Relaxed structures: TeS2

The crystal structure of TeS2 was changed from C2 to R-3m or octahedral (1T). The composition was held, and the atoms and the lattice relaxed within each structure's symmetry.

TeS2 (R-3m), relaxed in rev-vdW-DF2 (Quantum ESPRESSO):
{"group": "R-3m", "cell": {"a": 3.816, "c": 17.787}, "sites": [["S", "6c", 0, 0, 0.2454], ["Te", "3a", 0, 0, 0]]}

TeS2 (P-3m1), unstable to distortion according to a learned potential, relaxed in HSE06+D3 (VASP):
{"group": "P-3m1", "cell": {"a": 3.771, "c": 6.025}, "sites": [["S", "2d", "1/3", "2/3", 0.2518], ["Te", "1a", 0, 0, 0]]}

TeS2 (P-3m1), unstable to distortion according to a learned potential, relaxed in rev-vdW-DF2 (Quantum ESPRESSO):
{"group": "P-3m1", "cell": {"a": 3.822, "c": 5.749}, "sites": [["S", "2d", "1/3", "2/3", 0.2726], ["Te", "1a", 0, 0, 0]]}
